Computed properties of HfTi2NbO8 (Imm2)

This crystal was derived from HfTi2VO8 (Imm2; itself made from TiO2 by substitution) by replacing V by Nb.

The geometry is from r2SCAN (VASP, 520 eV cutoff) under symmetry constraints. Values from PBEsol (VASP) and the machine-learned potential MACE-MPA-0 follow a separate relaxation.

Computing times, on virtual CPUs of a shared Intel Xeon server
Method | k-points | One run
r2SCAN (VASP) | 7×7×7 | 4 min on 12 CPUs
PBEsol (VASP) | 7×7×7 | 3.8 min on 6 CPUs
r2SCAN+rVV10 (VASP) | 7×7×7 | 5.6 min on 8 CPUs
HSE06 (VASP) | 4×4×4 | 52 min on 16 CPUs
MACE-MPA-0 | n/a | under 1 s on 1 CPU
One run is the wall time to compute the 12-atom cell from scratch, at fixed geometry with those k-points, plus any analysis of its bands, orbitals and charges, which differs between methods.

r2SCAN tends to overstate a metal's moments. The density of states is a broadened average over interpolated bands, and can be 20% or more from the value at the Fermi level itself. The spins were started parallel, and another order may lie lower.

Property | r2SCAN | PBEsol | MACE-MPA-0
Formation energy (eV/atom) | −3.347 | −3.133 | n/a
Spin moment per atom (μB) | 0.08 | 0.05 | n/a
Volume per atom (Å³) | 11.33 | 11.21 | 11.72
Bulk modulus (GPa) | n/a | n/a | 167
Density of states within 0.4 eV of E_F (states/eV per atom) | 0.35 | 0.47 | n/a

It has no band gap in r2SCAN, and the states at the Fermi level are mainly Ti d and Nb d.

At 0 K, MACE-MPA-0 finds no imaginary vibration at the zone centre.

The crystal is orthorhombic (Imm2). Its primitive cell in POSCAR format:
HfTi2NbO8
1.0
-3.3141 3.353 3.0585
3.3141 -3.353 3.0585
3.3141 3.353 -3.0585
O Ti Nb Hf
8 2 1 1
Direct
0.7605 0.4585 0.698
0.3052 0.4999 0.8053
0.6946 0.4999 0.1947
0.7605 0.0625 0.302
0.24 0.9388 0.6988
0.8083 0.0007 0.8076
0.1931 0.0007 0.1924
0.24 0.5413 0.3012
0.0045 0.5045 0.5
0.2486 0.2486 0
0.7463 0.7463 0
0.4983 0.9983 0.5